Relaxed structures: Zr2VAl3

In Zr2VAl3, one Al atom in 12 was replaced by Si, Zn or Ge. All runs used one cell of 24 atoms, in which the atoms and the lattice relaxed.

Zr2VAl3 (R-3m), relaxed in r2SCAN+SOC:
{"group": "R-3m", "cell": {"a": 5.307, "c": 12.978}, "sites": [["Al", "9d", 0, 0.5, 0.5], ["V", "3a", 0, 0, 0], ["Zr", "6c", 0, 0, 0.3716]]}

Zr2VAl3 (R-3m), relaxed in HSE06:
{"group": "R-3m", "cell": {"a": 5.302, "c": 12.935}, "sites": [["Al", "9d", 0, 0.5, 0.5], ["V", "3a", 0, 0, 0], ["Zr", "6c", 0, 0, 0.3718]]}

Si substituting for Al in Zr2VAl3 (R-3m), 1 in 12, relaxed in r2SCAN:
{"group": "C2/m", "cell": {"a": 10.53, "b": 10.606, "c": 7.485, "beta": 90.08}, "sites": [["Al", "2b", 0, 0.5, 0], ["Al", "4f", 0.25, 0.25, 0.5], ["Al", "8j", 0.1247, 0.1249, 0.7504], ["Al", "8j", 0.1248, 0.3751, 0.7503], ["Si", "2a", 0, 0, 0], ["V", "4h", 0, 0.2508, 0.5], ["V", "4i", 0.2424, 0, 0.0073], ["Zr", "4i", 0.1201, 0, 0.368], ["Zr", "4i", 0.1223, 0.5, 0.3724], ["Zr", "8j", 0.1283, 0.249, 0.1278]]}

Si substituting for Al in Zr2VAl3 (R-3m), 1 in 12, relaxed in PBEsol:
{"group": "C2/m", "cell": {"a": 10.454, "b": 10.543, "c": 7.439, "beta": 90.2}, "sites": [["Al", "2b", 0, 0.5, 0], ["Al", "4f", 0.25, 0.25, 0.5], ["Al", "8j", 0.1246, 0.3751, 0.7501], ["Al", "8j", 0.1249, 0.1249, 0.7506], ["Si", "2a", 0, 0, 0], ["V", "4h", 0, 0.2506, 0.5], ["V", "4i", 0.2419, 0, 0.0084], ["Zr", "4i", 0.1196, 0, 0.3676], ["Zr", "4i", 0.122, 0.5, 0.3722], ["Zr", "8j", 0.1287, 0.2487, 0.1282]]}

Si substituting for Al in Zr2VAl3 (R-3m), 1 in 12, relaxed in HSE06:
{"group": "C2/m", "cell": {"a": 10.503, "b": 10.59, "c": 7.468, "beta": 90.14}, "sites": [["Al", "2b", 0, 0.5, 0], ["Al", "4f", 0.25, 0.25, 0.5], ["Al", "8j", 0.1246, 0.1248, 0.7497], ["Al", "8j", 0.1247, 0.3752, 0.7504], ["Si", "2a", 0, 0, 0], ["V", "4h", 0, 0.2527, 0.5], ["V", "4i", 0.2411, 0, 0.0098], ["Zr", "4i", 0.1206, 0, 0.3669], ["Zr", "4i", 0.1217, 0.5, 0.3733], ["Zr", "8j", 0.1282, 0.2483, 0.1275]]}

Zn substituting for Al in Zr2VAl3 (R-3m), 1 in 12, relaxed in r2SCAN:
{"group": "C2/m", "cell": {"a": 10.598, "b": 10.605, "c": 7.475, "beta": 90.16}, "sites": [["Al", "2a", 0, 0, 0], ["Al", "4f", 0.25, 0.25, 0.5], ["Al", "8j", 0.1229, 0.3757, 0.2465], ["Al", "8j", 0.1253, 0.1252, 0.2505], ["V", "4h", 0, 0.2528, 0.5], ["V", "4i", 0.2467, 0, 0.996], ["Zn", "2b", 0, 0.5, 0], ["Zr", "4i", 0.1207, 0.5, 0.6275], ["Zr", "4i", 0.123, 0, 0.6292], ["Zr", "8j", 0.1285, 0.249, 0.8718]]}

Zn substituting for Al in Zr2VAl3 (R-3m), 1 in 12, relaxed in PBEsol:
{"group": "C2/m", "cell": {"a": 10.522, "b": 10.538, "c": 7.422, "beta": 90.11}, "sites": [["Al", "2a", 0, 0, 0], ["Al", "4f", 0.25, 0.25, 0.5], ["Al", "8j", 0.1226, 0.3756, 0.2461], ["Al", "8j", 0.1252, 0.1251, 0.2506], ["V", "4h", 0, 0.2531, 0.5], ["V", "4i", 0.2465, 0, 0.9957], ["Zn", "2b", 0, 0.5, 0], ["Zr", "4i", 0.12, 0.5, 0.628], ["Zr", "4i", 0.1226, 0, 0.6298], ["Zr", "8j", 0.129, 0.249, 0.8713]]}

Zn substituting for Al in Zr2VAl3 (R-3m), 1 in 12, relaxed in HSE06:
{"group": "C2/m", "cell": {"a": 10.584, "b": 10.587, "c": 7.466, "beta": 90.03}, "sites": [["Al", "2a", 0, 0, 0], ["Al", "4f", 0.25, 0.25, 0.5], ["Al", "8j", 0.123, 0.3755, 0.2464], ["Al", "8j", 0.1253, 0.125, 0.2508], ["V", "4h", 0, 0.2553, 0.5], ["V", "4i", 0.2446, 0, 0.9918], ["Zn", "2b", 0, 0.5, 0], ["Zr", "4i", 0.1202, 0.5, 0.6256], ["Zr", "4i", 0.1236, 0, 0.6302], ["Zr", "8j", 0.1284, 0.2482, 0.8718]]}

Ge substituting for Al in Zr2VAl3 (R-3m), 1 in 12, relaxed in r2SCAN:
{"group": "C2/m", "cell": {"a": 10.556, "b": 10.616, "c": 7.498, "beta": 90.19}, "sites": [["Al", "2b", 0, 0.5, 0], ["Al", "4f", 0.25, 0.25, 0.5], ["Al", "8j", 0.1254, 0.3751, 0.7504], ["Al", "8j", 0.1259, 0.1252, 0.7477], ["Ge", "2a", 0, 0, 0], ["V", "4h", 0, 0.2495, 0.5], ["V", "4i", 0.2489, 0, 0.9997], ["Zr", "4i", 0.1197, 0, 0.3704], ["Zr", "4i", 0.1226, 0.5, 0.3711], ["Zr", "8j", 0.1285, 0.2509, 0.1279]]}

Ge substituting for Al in Zr2VAl3 (R-3m), 1 in 12, relaxed in PBEsol:
{"group": "C2/m", "cell": {"a": 10.477, "b": 10.552, "c": 7.452, "beta": 90.3}, "sites": [["Al", "2b", 0, 0.5, 0], ["Al", "4f", 0.25, 0.25, 0.5], ["Al", "8j", 0.1253, 0.3751, 0.7503], ["Al", "8j", 0.1259, 0.1252, 0.748], ["Ge", "2a", 0, 0, 0], ["V", "4h", 0, 0.2496, 0.5], ["V", "4i", 0.248, 0, 0.0011], ["Zr", "4i", 0.1193, 0, 0.3698], ["Zr", "4i", 0.1222, 0.5, 0.3708], ["Zr", "8j", 0.1289, 0.2506, 0.1284]]}

Ge substituting for Al in Zr2VAl3 (R-3m), 1 in 12, relaxed in r2SCAN+SOC:
{"group": "C2/m", "cell": {"a": 10.554, "b": 10.614, "c": 7.498, "beta": 90.19}, "sites": [["Al", "2b", 0, 0.5, 0], ["Al", "4f", 0.25, 0.25, 0.5], ["Al", "8j", 0.1254, 0.3751, 0.7504], ["Al", "8j", 0.1259, 0.1253, 0.7478], ["Ge", "2a", 0, 0, 0], ["V", "4h", 0, 0.2494, 0.5], ["V", "4i", 0.2489, 0, 0.9997], ["Zr", "4i", 0.1197, 0, 0.3706], ["Zr", "4i", 0.1227, 0.5, 0.371], ["Zr", "8j", 0.1285, 0.2508, 0.1279]]}

Ge substituting for Al in Zr2VAl3 (R-3m), 1 in 12, relaxed in HSE06:
{"group": "C2/m", "cell": {"a": 10.528, "b": 10.595, "c": 7.48, "beta": 90.27}, "sites": [["Al", "2b", 0, 0.5, 0], ["Al", "4f", 0.25, 0.25, 0.5], ["Al", "8j", 0.1255, 0.3752, 0.7503], ["Al", "8j", 0.1255, 0.1252, 0.7476], ["Ge", "2a", 0, 0, 0], ["V", "4h", 0, 0.2491, 0.5], ["V", "4i", 0.2494, 0.5, 0.0024], ["Zr", "4i", 0.1195, 0, 0.3704], ["Zr", "4i", 0.1231, 0.5, 0.3705], ["Zr", "8j", 0.1283, 0.2511, 0.1274]]}
